Monoclinic CoCu5 from first principles

CoCu5 was derived from CoNi5 (C2/m; itself made from Ni by substitution) by replacing Ni by Cu.

We optimised the atoms and lattice with plane-wave PBEsol in VASP, keeping the symmetry. We then ran r2SCAN+SOC (VASP) and MS2 (VASP) on the result. For comparison we relaxed it with the machine-learned potential MACE-MPA-0.

Computing times, on virtual CPUs of a shared AMD EPYC server
Method | k-points | One run
PBEsol (VASP) | 11×11×10 | not given
MS2 (VASP) | 11×11×10 | not given
r2SCAN+SOC (VASP) | 11×11×10 | not given
OFR2 (VASP) | 11×11×10 | not given
MACE-MPA-0 | n/a | under 1 s on 1 CPU
PBEsol+DMFT (w2dynamics) | 8×10×10 | 4.8 min on 16 CPUs
One run is the wall time to compute the 6-atom cell from scratch, at fixed geometry with those k-points, plus any analysis of its bands, orbitals and charges, which differs between methods. DMFT's k-points and times are for primitive cells, which can have fewer atoms, and one run covers its bands and all the iterations of its loop.

The density of states is a broadened average over interpolated bands, and can be 20% or more from the value at the Fermi level itself. Bulk CoCu5 was computed with parallel spins. At its relaxed geometry under PBEsol, one antiparallel start ends within 15 meV per magnetic atom, so the true order is left open.

{"space_group": "C2/m (No. 12)", "abc_angstrom": [4.327, 7.554, 4.325], "angles": [90, 108.3, 90], "sites": [["Co", "2d", 0, 0.5, 0.5], ["Cu", "4g", 0, 0.3347, 0], ["Cu", "4h", 0, 0.1669, 0.5], ["Cu", "2a", 0, 0, 0]]}

At 0 K, MACE-MPA-0 finds no imaginary vibration in a supercell of 48 atoms. In PBEsol it is unstable against its elements.

Property | Method and value
Formation energy (eV/atom) | PBEsol gives 0.112, MACE-MPA-0 gives 0.112
Spin moment per atom (μB) | PBEsol gives 0.22, r2SCAN+SOC gives 0.31, MS2 gives 0.30
Volume per atom (Å³) | PBEsol gives 11.18, MACE-MPA-0 gives 11.83
Bulk modulus (GPa) | MACE-MPA-0 gives 138
Density of states at E_F (states/eV per atom) | PBEsol gives 0.84, r2SCAN+SOC gives 0.36, MS2 gives 0.35

It has no band gap in PBEsol, and the states at the Fermi level are mainly Co d and Cu d. Dynamical mean-field theory (PBEsol+DMFT in w2dynamics; U = 7.3 eV and J = 0.88 eV on Co d) describes the paramagnet at 600 K. Such results depend on U and J. The paramagnet is a metal whose quasiparticles are damped, so its mass enhancement is rough. It has a mass enhancement of 2.7 and unscreened d moments of up to 1.1 μB.